ScCoNiSi3 (I4/mmm)

The starting structure is that of ScNi2Si3 (I4/mmm), with the Ni on one of its sites replaced by Co.

VASP relaxed the atoms and the lattice in PBE, with PBE PAW potentials (Si, Sc_sv, Co, Ni_pv), a 520 eV cutoff, Gaussian smearing of 0.1 eV and 7×7×7 k-points along the computed cell's own vectors. The spins are collinear and spin–orbit coupling is left out, so no moment has an orbital part. An atom's moment is the part within a sphere round it, so the atoms' moments needn't add up to the cell's.

Computing times, on virtual CPUs of a shared Intel Xeon server
Method | k-points | Work | Runs | Total CPU time
PBE (VASP) | 7×7×7 | 1 cell of 12 atoms, relaxed | 6 | 2.2 h
A total includes any relaxation, mostly from another method's geometry, and further runs for band edges, spin states, other properties or references, whose cells and meshes can differ.

The PBE formation energy is against the pure elements, each relaxed by the same method, and has no fitted corrections. In a test on known compounds, such values lay typically 0.05 eV per atom from measured enthalpies, and over 0.18 in one case of ten. It doesn't show whether the crystal is stable against other compounds.

The crystal is tetragonal (I4/mmm). Its 12-atom cell in JSON:
{"lattice_angstrom": [[0.0, -3.8289, 0.0], [-3.8289, 0.0, 0.0], [1.9144, -1.9144, -11.6784]], "species": ["Si", "Si", "Si", "Si", "Si", "Si", "Sc", "Sc", "Co", "Co", "Ni", "Ni"], "fractional": [[0.4489, 0.0511, 0.1022], [0.9489, 0.5511, 0.1022], [0.5511, 0.9489, 0.8978], [0.3063, 0.6937, 0.3874], [0.6937, 0.3063, 0.6126], [0.0511, 0.4489, 0.8978], [0.85, 0.15, 0.2999], [0.15, 0.85, 0.7001], [0.4009, 0.5991, 0.1981], [0.5991, 0.4009, 0.8019], [0.25, 0.25, 0.5], [0.75, 0.75, 0.5]]}

Spin moments in μB, in the same order of atoms:
PBE: 0.00 0.00 0.00 0.00 0.00 0.00 0.00 0.00 0.00 0.00 0.00 0.00

Net spin moment of the 12-atom cell: PBE gives 0.00 μB
Formation energy: PBE gives −0.644 eV/atom
Volume: PBE gives 14.27 Å³ per atom

In PBE the state given has no atom with a moment of 0.1 μB or more, and no gap or one of under 0.1 eV. Its spins started with sizes of 2.5 μB on Co and 1.5 μB on Ni. The crystal was first relaxed from a start with parallel spins, and two other patterns of signs were then tried at that geometry. Both ended with much the same moments as the first. An order that wasn't tried may lie lower. The relaxation kept the symmetry of the atoms and their starting spins. Any distortions of under 0.02 Å were then averaged out.